Relaxed structures: Pt2Si

In Pt2Si, one Si atom in 8 was replaced by Zn, As or Sb. All runs used one cell of 24 atoms, in which the atoms and the lattice relaxed.

Zn substituting for Si in Pt2Si (I4/mmm), 1 in 8, relaxed in PBEsol (VASP):
{"group": "Fm-3m", "cell": {"a": 11.365}, "sites": [["Pt", "32f", 0.1243, 0.1243, 0.3757], ["Pt", "32f", 0.1276, 0.1276, 0.1276], ["Si", "4b", 0, 0, 0.5], ["Si", "24d", 0, 0.25, 0.25], ["Zn", "4a", 0, 0, 0]]}

As substituting for Si in Pt2Si (I4/mmm), 1 in 8, relaxed in PBEsol (VASP):
{"group": "I4/mmm", "cell": {"a": 7.834, "c": 12.141}, "sites": [["As", "2a", 0, 0, 0], ["Pt", "16n", 0, 0.2496, 0.3762], ["Pt", "16n", 0, 0.253, 0.1294], ["Si", "2b", 0, 0, 0.5], ["Si", "4c", 0, 0.5, 0], ["Si", "8f", 0.25, 0.25, 0.25]]}

Sb substituting for Si in Pt2Si (I4/mmm), 1 in 8, relaxed in PBEsol (VASP):
{"group": "I4/mmm", "cell": {"a": 7.862, "c": 12.285}, "sites": [["Pt", "16n", 0, 0.2487, 0.378], ["Pt", "16n", 0, 0.2582, 0.1358], ["Sb", "2a", 0, 0, 0], ["Si", "2b", 0, 0, 0.5], ["Si", "4c", 0, 0.5, 0], ["Si", "8f", 0.25, 0.25, 0.25]]}
